Relaxed structures: Mn2IrCo2PdGa2

The Mn and Ga atoms of Mn2IrCo2PdGa2 were arranged in different patterns on the sites that they share. All patterns used one cell of 16 atoms with 8 of these sites, and the atoms and the lattice relaxed.

Mn2IrCo2PdGa2 (Pmmm), spin-polarized, relaxed in r2SCAN (VASP):
{"group": "Pmmm", "cell": {"a": 4.161, "b": 4.193, "c": 6.025}, "sites": [["Co", "1a", 0, 0, 0], ["Co", "1h", 0.5, 0.5, 0.5], ["Ga", "2r", 0, 0.5, 0.2485], ["Ir", "1f", 0.5, 0.5, 0], ["Mn", "2s", 0.5, 0, 0.2446], ["Pd", "1c", 0, 0, 0.5]]}

Mn2IrCo2PdGa2 (Pmmm), spin-polarized, relaxed in PBEsol (VASP):
{"group": "Pmmm", "cell": {"a": 4.099, "b": 4.118, "c": 6.026}, "sites": [["Co", "1a", 0, 0, 0], ["Co", "1h", 0.5, 0.5, 0.5], ["Ga", "2r", 0, 0.5, 0.2497], ["Ir", "1f", 0.5, 0.5, 0], ["Mn", "2s", 0.5, 0, 0.2445], ["Pd", "1c", 0, 0, 0.5]]}

Mn2IrCo2PdGa2 (Fmm2), spin-polarized, relaxed in PBEsol (VASP):
{"group": "Fmm2", "cell": {"a": 8.371, "b": 8.378, "c": 11.626}, "sites": [["Co", "8c", 0, 0.2491, 0.0002], ["Co", "8d", 0.2481, 0, 0.2495], ["Ga", "4a", 0, 0, 0.37], ["Ga", "4a", 0, 0, 0.63], ["Ga", "8b", 0.25, 0.25, 0.3751], ["Ir", "8c", 0, 0.249, 0.2501], ["Mn", "4a", 0, 0, 0.1238], ["Mn", "4a", 0, 0, 0.8753], ["Mn", "8b", 0.25, 0.25, 0.1267], ["Pd", "8d", 0.2455, 0, 0.4989]]}

Mn2IrCo2PdGa2 (P4mm), spin-polarized, relaxed in r2SCAN (VASP):
{"group": "P4mm", "cell": {"a": 4.257, "c": 5.855}, "sites": [["Co", "1a", 0, 0, 0.5082], ["Co", "1b", 0.5, 0.5, 0.9953], ["Ga", "2c", 0, 0.5, 0.7522], ["Ir", "1a", 0, 0, 0.994], ["Mn", "2c", 0, 0.5, 0.2462], ["Pd", "1b", 0.5, 0.5, 0.5057]]}

Mn2IrCo2PdGa2 (P4mm), spin-polarized, relaxed in PBEsol (VASP):
{"group": "P4mm", "cell": {"a": 4.218, "c": 5.744}, "sites": [["Co", "1a", 0, 0, 0.0021], ["Co", "1b", 0.5, 0.5, 0.5006], ["Ga", "2c", 0, 0.5, 0.7505], ["Ir", "1b", 0.5, 0.5, 0.9986], ["Mn", "2c", 0, 0.5, 0.2468], ["Pd", "1a", 0, 0, 0.5041]]}
